Relaxed structures from a DFT study of interstitial P in BeO (P63mc)

They can include metastable forms and reference structures, such as a clean host or a free molecule. Learned potentials proposed many of the starting structures, and made any amorphous part.

A periodic cell (Be52O52P, charge +1), relaxed in DD-RSH-CAM:
105
Lattice="6.7271 6.991 0 -2.6908 9.3213 0 4.0363 2.3303 8.741" pbc="T T T"
Be 0.008 1.567 0.016
Be 1.354 3.913 0.014
Be 0 6.219 0.026
Be 2.723 6.188 0.003
Be 5.392 6.213 0.006
Be 5.444 10.883 0.004
Be 1.365 13.208 0.011
Be 4.072 13.245 0.004
Be 2.023 9.8 1.217
O 1.556 8.204 1.363
O 3.031 10.958 1.446
O -1.432 8.549 1.613
O 4.054 8.554 1.622
O 1.339 3.949 1.666
O 2.756 6.129 1.661
O 5.375 6.211 1.656
O -0.005 6.254 1.67
O 6.667 8.556 1.667
O 5.474 10.897 1.657
O -0.262 11.063 1.737
O 1.372 13.162 1.662
O 4.059 13.235 1.651
Be 2.774 7.651 2.149
Be 1.173 0.744 2.243
Be 2.655 3.254 2.236
Be 4.074 5.402 2.195
Be 1.333 5.483 2.189
Be 5.36 7.764 2.184
Be -0.007 7.882 2.217
Be 4.173 10.124 2.174
Be 6.753 10.121 2.204
Be 2.751 12.421 2.155
Be 5.412 12.46 2.189
Be 4.019 14.753 2.183
P 0.702 9.953 2.526
O 4.044 5.438 3.845
O 1.339 5.462 3.849
O 2.659 7.789 3.815
O 5.343 7.776 3.836
O 4.014 10.118 3.828
O 2.702 12.435 3.828
O 2.666 3.157 3.876
O -0.021 7.731 3.919
O 7.995 7.798 3.908
O 6.714 10.114 3.855
O 5.375 12.433 3.855
O 4.03 14.768 3.85
O 1.231 10.237 4.045
Be 1.325 3.928 4.378
Be 4.045 3.902 4.389
Be 2.698 6.215 4.367
Be 5.376 6.223 4.381
Be 4.011 8.556 4.362
Be 6.661 8.562 4.397
Be 2.724 10.944 4.407
Be 5.375 10.892 4.375
Be 4.044 13.222 4.375
Be 6.714 13.191 4.393
Be 5.357 15.537 4.412
Be 2.532 1.673 4.544
Be 1.319 8.438 4.463
O 4.053 3.893 6.035
O 2.713 6.23 6.005
O 5.39 6.225 6.032
O 6.704 8.546 6.022
O 1.352 8.552 6.043
O 4.027 8.552 6.005
O 2.688 10.899 6.029
O 5.382 10.89 6.044
O 8.089 10.889 6.002
O 5.376 15.549 6.046
O 9.374 8.579 6.103
O 4.059 13.208 6.061
O 6.731 13.203 6.069
Be 4.017 10.092 6.536
Be 6.761 10.089 6.51
Be 5.402 12.43 6.536
Be 8.115 12.427 6.524
Be 2.702 3.139 6.587
Be 4.056 5.45 6.56
Be 2.708 7.771 6.57
Be 5.372 7.78 6.562
Be 8.041 7.771 6.596
Be 1.338 10.118 6.573
Be 2.699 12.445 6.575
Be 4.038 14.775 6.569
Be 6.722 14.788 6.55
O 6.818 10.054 8.104
O 8.161 12.417 8.143
O 4.075 5.443 8.214
O 6.744 5.446 8.225
O 2.705 7.771 8.214
O 5.39 7.783 8.215
O 8.083 7.752 8.224
O 4.013 10.08 8.16
O 9.455 10.101 8.214
O 2.718 12.444 8.225
O 6.762 14.82 8.17
O 8.08 17.104 8.198
O 5.453 12.424 8.39
Be 5.421 10.66 8.578
Be 6.952 13.339 8.602
Be 2.679 10.879 8.733
Be 8.124 10.861 8.695
Be 4.01 13.253 8.731

A periodic cell (Be52O52P, atomic moments summing to 0.6 μB), relaxed in DD-RSH-CAM:
105
Lattice="6.7271 6.991 0 -2.6908 9.3213 0 4.0363 2.3303 8.741" pbc="T T T"
Be 5.383 10.869 0.009
Be 4.041 13.197 0.009
O 5.352 6.098 1.475
O 3.928 8.573 1.474
O 6.846 8.599 1.531
O 1.387 3.911 1.621
O 0.008 6.212 1.636
O 2.7 6.218 1.615
Be 5.28 7.702 1.599
O 1.323 8.548 1.634
O -1.364 8.552 1.649
O 0.048 10.87 1.632
O 2.717 10.876 1.642
O 1.36 13.179 1.63
O 5.397 10.858 1.658
O 4.048 13.203 1.654
Be 4.032 5.4 2.141
Be 2.661 7.775 2.141
Be 2.716 3.102 2.162
Be 1.366 5.455 2.163
Be -0.015 7.763 2.168
Be -1.28 10.104 2.164
Be 1.377 10.098 2.174
Be 4.051 10.065 2.167
Be 6.786 10.141 2.156
Be 2.709 12.42 2.176
Be 5.393 12.425 2.176
Be 4.008 14.767 2.168
P 5.732 7.965 3.425
O 2.73 3.097 3.829
O 4.013 5.336 3.807
O 1.388 5.493 3.822
O -0.03 7.761 3.819
O 2.595 7.793 3.804
O 1.416 10.101 3.831
O 6.878 10.268 3.833
O 2.718 12.417 3.833
O 5.398 12.423 3.826
O 5.602 17.102 3.837
O 4.05 10.067 3.855
O 4.006 14.748 3.853
Be 1.288 8.543 4.348
Be 4.043 3.834 4.358
Be 1.441 3.984 4.368
Be 2.72 6.244 4.354
Be 7.135 8.771 4.432
Be 0.127 10.88 4.374
Be 2.727 10.888 4.37
Be 5.432 10.871 4.364
Be 4.07 13.178 4.368
Be 6.741 13.211 4.352
Be 5.385 15.547 4.365
Be 5.293 5.936 4.557
O 4.822 7.444 4.595
Be 3.753 8.6 4.562
O 4.036 3.861 6.024
O 2.722 6.236 6.014
O 1.315 8.544 6.006
O 9.443 8.547 6.029
O 6.783 8.569 5.995
O 2.691 10.902 6.013
O 5.396 10.868 6.009
O 8.11 10.894 6.026
O 4.075 13.167 6.014
O 6.743 13.206 6.001
O 5.381 15.52 6.009
O 5.416 6.028 6.159
O 3.891 8.656 6.169
Be 5.34 7.739 6.392
Be 8.078 7.743 6.539
Be 1.368 10.091 6.54
Be 6.73 10.103 6.538
Be 2.71 12.428 6.542
Be 5.413 12.413 6.542
Be 8.095 12.455 6.532
Be 6.725 14.756 6.544
Be 2.707 3.1 6.55
Be 4.027 5.402 6.601
Be 2.644 7.78 6.615
Be 4.019 10.152 6.606
Be 4.078 14.696 6.599
O 4.027 5.443 8.21
O 6.76 5.41 8.224
O 8.057 7.735 8.156
O 2.673 7.755 8.238
O 5.38 7.764 8.163
O 4.035 10.129 8.233
O 6.705 10.089 8.155
O 9.423 10.088 8.229
O 2.72 12.426 8.18
O 5.41 12.422 8.195
O 8.078 12.451 8.166
O 6.737 14.755 8.198
O 8.099 17.068 8.172
Be 9.416 8.455 8.63
Be 8.004 10.909 8.628
Be 4.105 3.911 8.683
Be 5.403 6.227 8.704
Be 4.047 8.542 8.713
Be 6.713 8.53 8.688
Be 2.691 10.88 8.74
Be 5.377 10.879 8.736
Be 4.069 13.194 8.737
Be 6.74 13.21 8.731
Be 5.391 15.514 8.733

A periodic cell (Be52O52P, charge -1), relaxed in DD-RSH-CAM:
105
Lattice="6.7271 6.991 0 -2.6908 9.3213 0 4.0363 2.3303 8.741" pbc="T T T"
Be 1.261 4.081 0.067
Be 5.511 11.077 0.065
O 0.023 5.15 0.556
O 4.058 3.894 1.648
O 2.832 6.195 1.637
O 5.448 6.242 1.643
O -1.356 8.671 1.613
O 1.417 8.65 1.616
O 0.043 10.884 1.637
O 2.703 10.908 1.647
O 3.954 13.208 1.635
O 4.049 8.533 1.652
O 6.741 8.61 1.653
O 1.475 3.819 1.751
P 0.024 6.123 1.83
O 5.286 10.815 1.754
Be 0.023 8.046 2.122
Be 2.754 3.075 2.199
Be 4.136 5.447 2.164
Be 2.71 7.745 2.158
Be 5.415 7.796 2.167
Be 4.008 10.058 2.195
Be -1.341 10.178 2.158
Be 1.391 10.151 2.159
Be 6.743 10.162 2.224
Be 2.667 12.448 2.172
Be 4.088 14.763 2.163
Be 1.668 5.303 2.406
Be 5.105 12.303 2.414
O 4.099 5.438 3.823
O 0.016 7.79 3.805
O 2.711 7.759 3.825
O 5.417 7.784 3.823
O 8.11 7.788 3.81
O 1.371 10.114 3.811
O 2.701 12.438 3.843
O 4.074 14.763 3.823
O 2.746 3.09 3.863
O 4.026 10.081 3.861
O 6.756 10.128 3.864
O 1.491 5.383 4.005
O 5.286 12.386 4.018
Be 5.427 6.218 4.339
Be 4.052 8.544 4.346
Be 1.351 8.559 4.319
Be 6.782 8.575 4.33
Be 1.404 3.858 4.439
Be 4.066 3.891 4.38
Be 2.772 6.211 4.41
Be 0.039 10.879 4.367
Be 2.701 10.887 4.364
Be 5.386 10.85 4.422
Be 4.015 13.228 4.443
Be 6.756 13.169 4.355
Be 5.403 15.547 4.354
O 1.311 8.593 5.923
O 6.823 8.59 5.931
O 4.063 3.906 6.019
O 2.742 6.229 6.008
O 5.418 6.224 5.961
O 4.062 8.561 5.998
O 9.459 8.57 6.01
O 2.707 10.908 6.003
O 5.418 10.876 6.047
O 6.755 13.227 6.017
O 5.394 15.56 6
O 8.113 10.88 6.069
O 4.037 13.244 6.066
Be 2.616 7.783 6.416
Be 5.515 7.779 6.405
Be 8.123 7.792 6.536
Be 1.365 10.12 6.533
Be 4.057 10.15 6.503
Be 6.729 14.78 6.532
Be 2.729 3.13 6.574
Be 4.075 5.466 6.562
Be 6.774 10.111 6.565
Be 2.704 12.463 6.572
Be 5.407 12.457 6.555
Be 8.116 12.457 6.583
Be 4.046 14.8 6.586
O 2.478 7.857 7.932
O 5.643 7.85 7.926
O 4.06 10.122 8.128
O 4.068 5.448 8.174
O 6.742 5.481 8.211
O 8.16 7.799 8.185
Be 4.062 8.486 8.165
O 6.781 10.138 8.207
O 9.458 10.132 8.214
O 2.714 12.458 8.201
O 5.403 12.454 8.191
O 8.096 12.469 8.216
O 6.695 14.786 8.181
O 8.093 17.135 8.186
Be 4.066 3.943 8.736
Be 6.817 8.575 8.687
Be 9.467 8.584 8.734
Be 2.713 10.902 8.713
Be 5.42 10.897 8.709
Be 8.114 10.934 8.738
Be 6.758 13.233 8.722
Be 4.056 13.26 8.722
Be 5.38 15.559 8.725
Be 8.035 15.571 8.683

A periodic cell (Be52O52P, charge -2, atomic moments summing to 0.7 μB), relaxed in DD-RSH-CAM:
105
Lattice="6.7271 6.991 0 -2.6908 9.3213 0 4.0363 2.3303 8.741" pbc="T T T"
Be 1.269 3.996 0.031
Be 5.424 6.243 -0.001
Be 5.494 11.007 0.027
O 0.022 4.745 0.489
O 2.853 6.208 1.649
O 5.45 6.249 1.65
O 1.409 8.648 1.637
O 6.739 8.613 1.632
O -1.351 8.672 1.64
O 0.046 10.878 1.64
O 2.684 10.905 1.647
O 3.945 13.225 1.648
O 4.077 3.894 1.655
P 0.03 6.19 1.682
O 4.038 8.532 1.652
O 1.536 3.79 1.796
O 5.222 10.793 1.8
Be 2.787 3.066 2.224
Be 4.138 5.451 2.174
Be 2.701 7.747 2.165
Be 5.414 7.81 2.163
Be 0.019 8.057 2.248
Be 1.383 10.146 2.164
Be 3.975 10.052 2.221
Be -1.347 10.187 2.159
Be 6.742 10.209 2.176
Be 2.682 12.448 2.176
Be 4.094 14.774 2.17
Be 1.637 5.308 2.326
Be 5.147 12.314 2.332
O 4.099 5.445 3.83
O 2.703 7.772 3.828
O 5.415 7.797 3.817
O 8.098 7.815 3.82
O 1.371 10.131 3.822
O 6.754 10.145 3.849
O 2.714 12.443 3.839
O 4.078 14.78 3.833
O 2.756 3.092 3.877
O 0.011 7.874 3.888
O 4.011 10.086 3.875
O 1.465 5.413 3.955
O 5.315 12.418 3.965
Be 5.428 6.234 4.345
Be 6.77 8.601 4.332
Be 6.755 13.219 4.297
Be 1.396 3.882 4.406
Be 4.075 3.886 4.371
Be 2.753 6.224 4.395
Be 1.361 8.589 4.357
Be 4.049 8.551 4.355
Be 0.034 10.888 4.38
Be 2.7 10.897 4.374
Be 5.39 10.875 4.39
Be 4.034 13.235 4.419
Be 5.392 15.585 4.387
O 6.809 8.602 5.94
O 4.066 3.875 5.98
O 2.736 6.238 5.998
O 5.419 6.235 5.963
O 1.33 8.605 5.952
O 4.066 8.565 5.974
O 9.45 8.563 6.021
O 2.703 10.908 5.998
O 5.425 10.895 6.015
O 8.115 10.893 6.049
O 6.757 13.241 6.007
O 5.383 15.575 6.025
O 4.043 13.243 6.051
Be 5.481 7.806 6.446
Be 4.073 5.428 6.518
Be 2.654 7.806 6.461
Be 4.065 10.142 6.507
Be 5.416 12.461 6.547
Be 6.737 14.789 6.537
Be 2.725 3.126 6.562
Be 8.106 7.8 6.554
Be 1.371 10.125 6.552
Be 6.768 10.125 6.557
Be 2.711 12.451 6.566
Be 8.114 12.468 6.566
Be 4.04 14.801 6.585
O 2.494 7.891 7.976
O 5.632 7.885 7.966
O 4.074 5.277 8.054
O 4.069 10.189 8.079
O 6.745 5.469 8.21
O 8.149 7.795 8.198
O 9.436 10.1 8.206
O 6.779 10.152 8.203
O 2.729 12.431 8.199
O 5.413 12.464 8.19
O 8.096 12.466 8.207
O 6.701 14.789 8.187
O 8.093 17.143 8.199
Be 4.069 8.449 8.417
Be 4.066 3.884 8.706
Be 6.799 8.587 8.708
Be 2.747 10.883 8.719
Be 5.396 10.891 8.711
Be 8.106 10.928 8.737
Be 4.059 13.246 8.724
Be 6.758 13.236 8.725
Be 5.381 15.558 8.734
Be 8.052 15.582 8.705

A periodic cell (Be52O52P, charge -3), relaxed in DD-RSH-CAM:
105
Lattice="6.7271 6.991 0 -2.6908 9.3213 0 4.0363 2.3303 8.741" pbc="T T T"
Be -1.228 8.503 0.015
Be 4.062 8.582 0
Be 1.392 13.242 0.012
Be 5.138 11.066 0.195
O -0.129 4.005 0.349
O 2.842 6.246 1.645
O 5.444 6.305 1.642
O 6.735 8.674 1.561
O 0.034 10.906 1.65
O 4.093 3.936 1.669
P 0.022 6.291 1.704
O 4.027 8.579 1.653
O -1.364 8.719 1.688
O 1.422 8.694 1.667
O 2.633 10.943 1.658
O 3.935 13.296 1.663
Be 0.003 3.386 1.786
O 1.579 3.871 1.768
O 5.051 10.939 1.853
Be 5.421 7.885 2.141
Be 1.318 0.924 2.155
Be 2.778 3.104 2.209
Be 4.133 5.494 2.168
Be 2.692 7.78 2.178
Be 1.359 10.18 2.191
Be 2.685 12.482 2.186
Be 4.092 14.832 2.181
Be 1.615 5.341 2.286
Be 0.02 8.11 2.279
Be 3.901 10.091 2.279
Be 5.141 12.407 2.359
O 2.729 3.096 3.844
O 4.101 5.472 3.816
O 2.705 7.788 3.846
O 5.411 7.847 3.792
O 8.075 7.849 3.831
O 2.72 12.455 3.829
O 4.081 14.806 3.827
O 1.48 5.431 3.949
O 0.02 7.931 3.922
O 3.985 10.096 3.909
O 1.361 10.154 3.852
O 6.732 10.182 3.89
O 5.304 12.45 3.982
Be 6.76 13.243 4.088
Be 4.053 3.874 4.309
Be 5.444 6.284 4.301
Be 6.749 8.66 4.336
Be 1.357 3.895 4.38
Be 2.754 6.238 4.407
Be 1.373 8.61 4.399
Be 4.045 8.571 4.387
Be 0.014 10.909 4.382
Be 2.694 10.92 4.419
Be 5.397 10.893 4.4
Be 4.027 13.258 4.432
Be 5.389 15.617 4.401
O 4.015 3.811 5.86
O 5.464 6.285 5.877
O 2.767 6.229 6.034
O 1.366 8.6 6.006
O 4.061 8.561 6.01
O 6.775 8.601 5.987
O 9.433 8.557 6.027
O 2.699 10.918 6.028
O 5.417 10.906 6.034
O 5.398 15.586 6.035
O 8.099 10.902 6.054
O 4.043 13.254 6.052
O 6.772 13.252 6.05
Be 4.16 5.375 6.371
Be 2.712 3.134 6.524
Be 2.69 7.796 6.531
Be 5.445 7.795 6.474
Be 5.433 12.469 6.541
Be 6.75 14.783 6.546
Be 8.094 7.804 6.565
Be 1.383 10.141 6.571
Be 6.749 10.133 6.561
Be 4.065 10.151 6.59
Be 2.693 12.515 6.618
Be 8.108 12.475 6.553
Be 4.048 14.791 6.586
O 4.664 4.957 7.688
O 5.538 7.702 8.04
O 2.519 7.832 8.09
O 4.105 10.238 8.123
O 6.891 5.438 8.216
O 8.132 7.811 8.209
O 6.765 10.114 8.214
O 9.461 10.137 8.18
O 2.802 12.307 8.246
O 5.44 12.46 8.194
O 8.073 12.457 8.23
O 6.746 14.804 8.21
O 8.095 17.14 8.215
Be 4.175 3.847 8.628
Be 5.359 6.086 8.574
Be 4.045 7.846 8.676
Be 6.738 8.543 8.725
Be 9.465 8.605 8.735
Be 5.384 10.886 8.724
Be 4.096 13.206 8.726
Be 6.714 13.245 8.736
Be 8.061 15.621 8.739

A periodic cell (Be52O52P, charge -2, atomic moments summing to 0.8 μB), relaxed in DD-RSH-CAM:
105
Lattice="6.7271 6.991 0 -2.6908 9.3213 0 4.0363 2.3303 8.741" pbc="T T T"
Be 1.352 13.231 0.007
Be 5.279 11.122 0.263
O -0.002 4.194 0.727
P 0.051 6.065 1.61
O 2.863 6.239 1.645
O 5.446 6.303 1.637
O -1.341 8.649 1.641
O 1.375 8.604 1.634
O 4.023 8.575 1.643
O 6.763 8.65 1.586
O 0.024 10.876 1.641
O 2.558 10.901 1.639
O 3.928 13.314 1.646
O 1.432 13.235 1.654
O 4.892 11.015 1.815
Be 0.234 3.309 2.007
O 1.7 3.854 1.998
Be 5.419 7.879 2.143
Be 4.148 5.468 2.167
Be 2.712 7.759 2.162
Be 1.32 10.119 2.172
Be 3.853 10.089 2.246
Be -1.35 10.197 2.153
Be 2.696 12.453 2.166
Be 4.068 14.821 2.168
Be 2.876 3.056 2.274
Be 0.005 7.998 2.254
Be 1.698 5.335 2.365
Be 5.084 12.417 2.368
O 4.105 5.452 3.825
O 2.709 7.775 3.825
O 5.413 7.827 3.797
O 8.089 7.818 3.822
O 1.358 10.103 3.837
O 6.745 10.169 3.829
O 2.739 12.436 3.828
O 4.078 14.797 3.823
O 2.801 3.053 3.923
O 0.015 7.85 3.877
O 3.99 10.085 3.885
O 1.461 5.454 3.985
O 5.332 12.461 3.98
Be 5.441 6.262 4.314
Be 4.044 8.561 4.35
Be 6.759 8.633 4.316
Be 5.395 10.888 4.348
Be 6.764 13.222 4.342
Be 1.4 3.883 4.359
Be 4.093 3.865 4.354
Be 2.76 6.236 4.404
Be 1.373 8.57 4.371
Be 0.033 10.871 4.399
Be 2.692 10.893 4.376
Be 4.036 13.25 4.424
Be 5.393 15.589 4.379
O 4.069 3.834 5.93
O 5.453 6.26 5.913
O 2.75 6.237 6.006
O 9.441 8.539 6.038
O 1.354 8.578 5.986
O 4.059 8.564 5.974
O 6.786 8.599 5.958
O 2.698 10.902 5.997
O 5.416 10.9 6.001
O 8.116 10.894 6.044
O 4.042 13.246 6.05
O 6.762 13.242 6.027
O 5.404 15.568 6.018
Be 4.116 5.397 6.41
Be 5.452 7.802 6.431
Be 2.725 3.124 6.537
Be 2.687 7.777 6.508
Be 4.063 10.148 6.476
Be 6.764 10.132 6.54
Be 5.415 12.457 6.542
Be 8.094 7.793 6.554
Be 1.371 10.117 6.554
Be 2.708 12.451 6.564
Be 8.134 12.464 6.576
Be 4.053 14.798 6.572
Be 6.747 14.784 6.554
O 4.322 5.171 7.85
O 5.479 7.814 7.995
O 2.597 7.868 8.072
O 4.069 10.173 8.072
O 6.781 5.474 8.204
O 8.112 7.8 8.199
O 6.755 10.127 8.197
O 9.442 10.12 8.188
O 2.759 12.383 8.196
O 5.408 12.451 8.183
O 8.106 12.479 8.226
O 6.735 14.791 8.198
O 8.094 17.14 8.196
Be 4.063 8.591 8.4
Be 5.219 6.257 8.526
Be 4.109 3.897 8.65
Be 6.747 8.553 8.716
Be 9.448 8.596 8.732
Be 2.745 10.885 8.72
Be 5.398 10.894 8.706
Be 8.105 10.931 8.734
Be 4.057 13.248 8.724
Be 6.727 13.229 8.736
Be 8.065 15.606 8.724

A periodic cell (Be52O52P, charge +2, net moment 1 μB), relaxed in r2SCAN with forces of up to 0.18 eV/Å left:
105
Lattice="6.7271 6.991 0 -2.6908 9.3213 0 4.0363 2.3303 8.741" pbc="T T T"
Be -0.018 1.557 0.024
Be 0.051 6.23 0.017
Be 5.424 6.3 0.017
Be -1.364 8.489 0.007
Be 1.348 8.532 0.011
Be 4.032 8.536 0.003
Be 1.152 3.932 0.063
Be -0.093 10.656 0.059
P 1.068 12.614 0.38
O 2.683 6.212 1.64
O 2.692 10.879 1.649
O 4.007 13.186 1.644
O 1.268 3.878 1.695
O -0.004 6.213 1.67
O 5.356 6.185 1.659
O -1.374 8.516 1.666
O 1.331 8.549 1.66
O 4.028 8.533 1.651
O 6.705 8.533 1.677
O -0.063 10.837 1.709
O 5.352 10.87 1.652
O 3.822 3.87 1.859
Be 1.331 5.446 2.21
Be -0.009 7.76 2.192
Be 2.682 7.771 2.18
Be 5.36 7.762 2.197
Be -1.413 10.047 2.226
Be 1.343 10.083 2.201
Be 4.037 10.068 2.191
Be 6.657 10.088 2.217
Be 5.388 12.412 2.195
Be 4.016 14.741 2.203
Be 3.995 5.537 2.252
Be 2.817 12.338 2.293
Be 2.457 3.028 2.383
O 1.348 5.427 3.84
O 2.697 7.753 3.816
O 5.371 7.751 3.836
O 1.353 10.107 3.82
O 4.023 10.087 3.835
O 5.363 12.419 3.833
O 2.64 3.083 3.922
O 4.035 5.439 3.862
O 8.056 7.745 3.881
O -0.006 7.766 3.859
O 6.703 10.095 3.852
O 2.689 12.431 3.863
O 4.045 14.757 3.875
Be 1.38 8.551 4.32
Be 6.722 13.168 4.336
Be 1.308 3.888 4.42
Be 4.019 3.887 4.405
Be 2.68 6.217 4.388
Be 5.377 6.218 4.388
Be 4.033 8.535 4.369
Be 6.687 8.551 4.361
Be 0.014 10.85 4.383
Be 2.696 10.861 4.383
Be 5.359 10.865 4.377
Be 4.042 13.204 4.394
Be 5.395 15.529 4.351
O 1.429 8.565 5.933
O 4.047 3.891 6.04
O 2.688 6.217 6.032
O 5.388 6.221 6.044
O 4.061 8.548 6.018
O 6.692 8.583 5.995
O 9.459 8.559 5.995
O 2.705 10.878 6.019
O 5.367 10.881 6.023
O 8.07 10.857 6.046
O 6.735 13.133 5.966
O 4.036 13.218 6.047
O 5.435 15.552 6.217
Be 8.05 7.976 6.447
Be 6.955 14.62 6.375
Be 1.387 10.101 6.515
Be 5.376 12.413 6.546
Be 3.991 14.745 6.505
Be 2.708 3.122 6.568
Be 4.019 5.439 6.566
Be 2.749 7.771 6.555
Be 5.383 7.779 6.563
Be 4.043 10.096 6.561
Be 6.701 10.13 6.57
Be 2.68 12.411 6.563
Be 8.09 12.392 6.558
Be 6.062 15.885 7.755
O 7.127 14.663 7.947
O 8.149 7.993 8.069
O 3.976 5.43 8.217
O 2.81 7.763 8.22
O 5.42 7.756 8.223
O 4.04 10.098 8.218
O 6.706 10.108 8.215
O 9.439 10.135 8.218
O 2.64 12.354 8.221
O 5.361 12.426 8.203
O 8.075 12.387 8.204
O 8.053 17.05 8.191
O 6.431 5.321 8.305
Be 6.744 8.569 8.73
Be 6.773 13.178 8.703
Be 9.391 13.194 8.74
Be 8.225 15.505 8.729

A periodic cell (Be52O52P, charge +2, net moment 1 μB), relaxed in r2SCAN:
105
Lattice="6.7271 6.991 0 -2.6908 9.3213 0 4.0363 2.3303 8.741" pbc="T T T"
Be -0.013 1.564 0.011
Be 1.337 3.896 0.009
Be -0.024 6.175 0.002
Be 2.709 6.168 0.009
Be 5.379 6.207 0.011
Be 5.414 10.865 0.007
Be 1.351 13.201 0.018
Be 4.057 13.234 0.006
Be 1.991 9.687 1.204
O 1.459 8.151 1.396
O 2.93 10.926 1.508
O 3.992 8.547 1.632
O -1.36 8.557 1.647
O 1.313 3.932 1.665
O 2.742 6.11 1.667
O -0.035 6.19 1.655
O 5.382 6.208 1.663
O 6.641 8.554 1.665
O 5.425 10.876 1.662
O 1.358 13.16 1.672
O 4.044 13.225 1.656
O -0.251 11.07 1.752
Be 1.11 0.743 2.241
Be 4.075 5.399 2.204
Be 1.322 5.455 2.19
Be 2.739 7.62 2.171
Be -0.004 7.716 2.15
Be 5.326 7.756 2.187
Be 4.132 10.107 2.199
Be 6.723 10.117 2.207
Be 2.728 12.43 2.177
Be 5.374 12.424 2.194
Be 4.024 14.746 2.198
Be 2.639 3.296 2.253
P 0.703 10.045 2.561
O 1.323 5.465 3.848
O -0.004 7.767 3.846
O 2.653 7.78 3.817
O 5.338 7.773 3.833
O 4.002 10.111 3.841
O 2.694 12.442 3.839
O 2.651 3.168 3.886
O 4.038 5.437 3.851
O 8.013 7.795 3.885
O 6.702 10.109 3.859
O 5.365 12.432 3.856
O 4.034 14.768 3.851
O 1.224 10.28 4.043
Be 1.303 3.935 4.391
Be 4.038 3.908 4.406
Be 2.692 6.199 4.377
Be 5.371 6.22 4.386
Be 4.005 8.546 4.373
Be 6.646 8.562 4.399
Be 5.368 10.887 4.385
Be 2.751 10.962 4.429
Be 4.038 13.224 4.385
Be 6.702 13.193 4.382
Be 5.356 15.534 4.403
Be 1.332 8.394 4.468
Be 2.497 1.709 4.573
O 4.04 3.886 6.045
O 2.695 6.221 6.013
O 5.382 6.215 6.032
O 1.339 8.549 6.034
O 4.017 8.537 6.008
O 6.701 8.535 6.02
O 2.676 10.892 6.034
O 5.369 10.878 6.049
O 8.07 10.886 6.016
O 5.373 15.544 6.031
O 9.364 8.575 6.114
O 4.048 13.201 6.066
O 6.716 13.207 6.052
Be 4 10.075 6.53
Be 6.747 10.079 6.519
Be 5.39 12.419 6.527
Be 8.094 12.426 6.534
Be 2.687 3.141 6.602
Be 4.043 5.444 6.565
Be 2.694 7.758 6.572
Be 5.364 7.765 6.562
Be 8.032 7.761 6.604
Be 1.328 10.113 6.582
Be 2.685 12.439 6.579
Be 4.031 14.771 6.564
Be 6.709 14.782 6.555
O 6.788 10.041 8.128
O 4.053 5.434 8.217
O 6.736 5.432 8.227
O 2.679 7.748 8.211
O 8.072 7.742 8.23
O 5.376 7.767 8.214
O 3.98 10.049 8.153
O 9.433 10.097 8.227
O 2.705 12.435 8.236
O 8.12 12.411 8.163
O 6.741 14.806 8.18
O 8.072 17.1 8.213
O 5.429 12.39 8.401
Be 5.374 10.61 8.566
Be 6.906 13.326 8.625
Be 2.678 10.873 8.733
Be 8.098 10.852 8.7
Be 4.006 13.236 8.688

A periodic cell (Be52O52P, net moment 1 μB), relaxed in r2SCAN with forces of up to 0.18 eV/Å left:
105
Lattice="6.7271 6.991 0 -2.6908 9.3213 0 4.0363 2.3303 8.741" pbc="T T T"
P 0.011 6.62 1.249
O 1.424 3.811 1.615
O 4.06 3.902 1.634
O 5.394 6.224 1.643
O 4.024 8.512 1.638
O 6.696 8.612 1.645
O 1.44 8.738 1.643
O -1.427 8.757 1.643
O 5.301 10.805 1.614
O 0.026 10.902 1.634
O 2.721 10.94 1.639
O 2.682 6.181 1.67
O 4.068 13.209 1.663
Be 1.308 0.91 2.182
Be 2.74 3.085 2.169
Be 4.075 5.447 2.175
Be 2.674 7.774 2.178
Be 5.384 7.782 2.17
Be 4 10.047 2.162
Be 6.715 10.147 2.166
Be 1.4 10.211 2.181
Be 2.695 12.471 2.179
Be 4.069 14.798 2.182
Be -0.001 8.228 2.256
Be 1.544 5.216 2.374
O 0.002 5.549 2.419
Be 5.184 12.22 2.37
O 2.712 3.092 3.832
O 4.085 5.439 3.817
O 0.004 7.829 3.828
O 2.693 7.759 3.833
O 5.391 7.78 3.826
O 8.081 7.806 3.831
O 1.353 10.124 3.828
O 4.016 10.073 3.83
O 6.73 10.133 3.825
O 2.665 12.444 3.828
O 4.061 14.769 3.826
O 1.52 5.363 3.985
O 5.207 12.366 3.985
Be 6.731 13.159 4.218
Be 5.41 6.212 4.335
Be 4.033 8.539 4.348
Be 6.74 8.575 4.343
Be 1.38 3.844 4.429
Be 4.033 3.89 4.366
Be 2.766 6.205 4.401
Be 1.355 8.564 4.359
Be 5.36 10.844 4.411
Be 0.014 10.884 4.375
Be 2.685 10.894 4.355
Be 3.977 13.224 4.42
Be 5.381 15.559 4.376
O 4.03 3.893 6.016
O 2.721 6.2 6.011
O 5.397 6.191 5.965
O 4.042 8.548 6.029
O 9.433 8.549 6.024
O 1.341 8.566 5.98
O 6.758 8.553 5.976
O 2.683 10.902 5.989
O 5.405 10.868 6.021
O 4.017 13.227 6.046
O 6.739 13.211 5.974
O 5.387 15.548 6.013
O 8.077 10.843 6.051
Be 5.455 7.727 6.439
Be 4.051 5.439 6.546
Be 2.637 7.733 6.457
Be 8.091 7.775 6.549
Be 1.356 10.107 6.545
Be 4.036 10.167 6.488
Be 8.068 12.419 6.521
Be 5.399 12.451 6.519
Be 4.049 14.767 6.549
Be 6.734 14.756 6.519
Be 2.701 3.106 6.569
Be 6.731 10.084 6.562
Be 2.682 12.453 6.556
O 2.614 7.695 8.047
O 5.473 7.686 8.032
O 4.034 10.228 8.081
O 6.757 5.439 8.185
O 4.044 5.452 8.194
O 8.088 7.781 8.201
Be 4.048 8.432 8.165
O 6.714 10.079 8.209
O 9.428 10.101 8.212
O 8.056 12.405 8.18
O 2.683 12.477 8.193
O 5.402 12.469 8.175
O 6.743 14.777 8.182
O 8.094 17.096 8.202
Be 4.031 3.913 8.738
Be 5.416 6.197 8.705
Be 6.709 8.522 8.727
Be 9.43 8.549 8.737
Be 2.678 10.943 8.718
Be 5.405 10.934 8.708
Be 8.064 10.86 8.727
Be 4.053 13.225 8.716
Be 6.741 13.231 8.716
Be 9.391 13.185 8.699
Be 5.403 15.546 8.718
Be 8.105 15.532 8.718
